Relaxed structures from a DFT study of Cu on Pb's site in PbTiO3 (P4mm)

They can include metastable forms and reference structures, such as a clean host or a free molecule. Learned potentials proposed many of the starting structures, and made any amorphous part.

A periodic cell (CuO36Pb11Ti12, net moment 1 μB), relaxed in DD-RSH-CAM:
60
Lattice="7.6846 -3.8423 4.4826 3.8423 7.6846 -4.4826 -3.8423 7.6846 4.4826" pbc="T T T"
Cu 3.84 7.682 -3.156
O 3.842 5.786 -2.807
Ti 5.817 5.721 -2.37
O 1.883 5.72 -0.662
O 5.816 5.734 -0.666
O 1.893 9.65 -0.66
O 1.985 1.973 -0.637
Pb -0.018 3.789 0.099
Pb 7.761 3.846 0.098
Pb 3.867 3.856 0.081
Pb -0.016 7.688 0.129
Pb 7.676 7.706 0.109
Pb 3.862 11.522 0.108
Pb -0.012 11.588 0.105
Pb 3.854 7.7 0.192
O 5.758 0.001 1.648
O 3.843 1.918 1.637
O 1.916 3.843 1.642
O 5.763 3.841 1.644
O -0.003 5.76 1.647
O 3.84 5.769 1.635
O 1.926 7.686 1.642
O 5.757 7.685 1.645
O 3.842 9.598 1.647
O 1.897 -0.001 1.665
O -0.001 1.895 1.668
O 7.683 1.921 1.651
O 9.627 3.843 1.674
O 7.685 5.756 1.66
O 0 9.608 1.653
O 1.916 11.528 1.66
Ti 5.761 1.921 2.1
Ti 9.558 1.872 2.119
Ti 1.969 1.97 2.095
Ti 5.758 5.748 2.105
Ti 1.904 5.761 2.095
Ti 9.559 5.815 2.12
Ti 1.908 9.607 2.11
Ti 5.777 9.619 2.157
O 5.713 -1.862 3.847
O 5.755 1.921 3.805
O 1.969 1.964 3.801
O -1.857 5.716 3.847
O 1.918 5.756 3.8
O 5.756 5.756 3.809
O 1.915 9.604 3.814
O 5.721 9.558 3.849
Pb -0.051 7.673 4.576
Pb 3.821 7.661 4.587
Pb 3.843 3.846 4.654
O 5.765 0.004 6.14
O 0.004 5.767 6.133
O 5.766 7.683 6.138
O 3.845 1.913 6.17
O 1.911 3.846 6.169
O 5.774 3.843 6.165
O 3.844 5.776 6.169
Ti 5.767 1.933 6.635
Ti 1.936 5.769 6.635
Ti 5.768 5.754 6.635

A periodic cell (CuO36Pb11Ti12, charge -1), relaxed in HSE06:
60
Lattice="7.6846 -3.8423 4.4826 3.8423 7.6846 -4.4826 -3.8423 7.6846 4.4826" pbc="T T T"
Cu 3.837 7.679 -3.684
O 3.841 5.703 -2.749
Ti 5.762 5.773 -2.358
O 1.934 1.936 -0.618
O 1.901 5.757 -0.636
O 5.793 5.762 -0.639
O 1.908 9.618 -0.633
Pb -0.012 3.795 0.116
Pb 3.849 3.843 0.098
Pb 7.752 3.846 0.111
Pb -0.007 7.688 0.118
Pb 3.854 7.703 0.137
Pb 7.692 7.688 0.115
Pb 3.839 11.529 0.115
Pb -0.009 11.578 0.124
O 3.85 1.937 1.626
O 7.678 1.902 1.641
O 5.773 3.848 1.649
O 1.934 3.851 1.629
O 3.849 5.773 1.636
O 7.684 5.778 1.646
O 1.921 7.686 1.645
O 1.977 0 1.716
O 5.753 -0.009 1.662
O -0.002 1.977 1.719
O 9.546 3.844 1.727
O -0.006 5.762 1.666
O 5.765 7.696 1.656
O -0.004 9.605 1.676
O 3.849 9.6 1.662
O 1.93 11.521 1.658
Ti 1.917 1.918 2.104
Ti 5.763 1.924 2.103
Ti 9.608 1.929 2.128
Ti 1.914 5.755 2.103
Ti 5.772 5.758 2.109
Ti 9.612 5.763 2.131
Ti 1.917 9.611 2.121
Ti 5.781 9.62 2.154
O 1.951 1.949 3.822
O 5.757 1.935 3.82
O 1.932 5.742 3.819
O 5.766 5.752 3.826
O 1.926 9.606 3.837
O 5.746 -1.905 3.864
O -1.905 5.751 3.868
O 5.761 9.595 3.866
Pb 3.838 3.837 4.605
Pb -0.051 7.674 4.602
Pb 3.842 7.683 4.606
O 5.746 0.013 6.144
O 1.914 3.84 6.149
O 5.769 3.843 6.148
O 0.009 5.742 6.134
O 3.837 5.76 6.148
O 5.746 7.673 6.143
O 3.843 1.925 6.152
Ti 5.756 1.929 6.639
Ti 1.929 5.759 6.634
Ti 5.753 5.754 6.637

A periodic cell (CuO36Pb11Ti12, charge -1), relaxed in DD-RSH-CAM:
60
Lattice="7.6846 -3.8423 4.4826 3.8423 7.6846 -4.4826 -3.8423 7.6846 4.4826" pbc="T T T"
Cu 3.839 7.682 -3.678
O 3.841 5.711 -2.752
Ti 5.763 5.772 -2.359
O 1.899 5.754 -0.652
O 5.795 5.762 -0.655
O 1.909 9.621 -0.651
O 1.956 1.958 -0.635
Pb -0.011 3.789 0.136
Pb 3.848 3.845 0.107
Pb 7.756 3.846 0.133
Pb -0.008 7.688 0.134
Pb 7.69 7.689 0.128
Pb 3.841 11.529 0.133
Pb -0.007 11.585 0.149
Pb 3.851 7.699 0.157
O 3.851 1.939 1.628
O 7.678 1.899 1.644
O 5.774 3.849 1.645
O 1.934 3.851 1.63
O 3.849 5.769 1.635
O 7.684 5.78 1.649
O 1.922 7.686 1.646
O 1.98 0.002 1.718
O 5.751 -0.007 1.659
O 0 1.973 1.72
O 9.546 3.845 1.727
O -0.003 5.76 1.661
O 5.761 7.693 1.651
O -0.003 9.606 1.67
O 3.845 9.597 1.658
O 1.93 11.521 1.661
Ti 1.92 1.921 2.103
Ti 5.763 1.924 2.096
Ti 9.608 1.929 2.125
Ti 1.914 5.754 2.097
Ti 5.772 5.758 2.103
Ti 9.612 5.764 2.126
Ti 1.915 9.612 2.118
Ti 5.775 9.614 2.153
O 5.722 -1.883 3.845
O 5.755 1.936 3.801
O 1.955 1.952 3.807
O -1.88 5.727 3.848
O 1.932 5.737 3.8
O 5.764 5.751 3.806
O 1.925 9.605 3.82
O 5.735 9.569 3.848
Pb 3.839 3.837 4.639
Pb -0.055 7.674 4.622
Pb 3.84 7.678 4.622
O 5.75 0.013 6.142
O 0.006 5.742 6.133
O 5.745 7.676 6.143
O 3.842 1.923 6.165
O 1.916 3.838 6.163
O 5.77 3.844 6.161
O 3.836 5.763 6.164
Ti 5.761 1.926 6.633
Ti 1.923 5.762 6.63
Ti 5.758 5.76 6.633
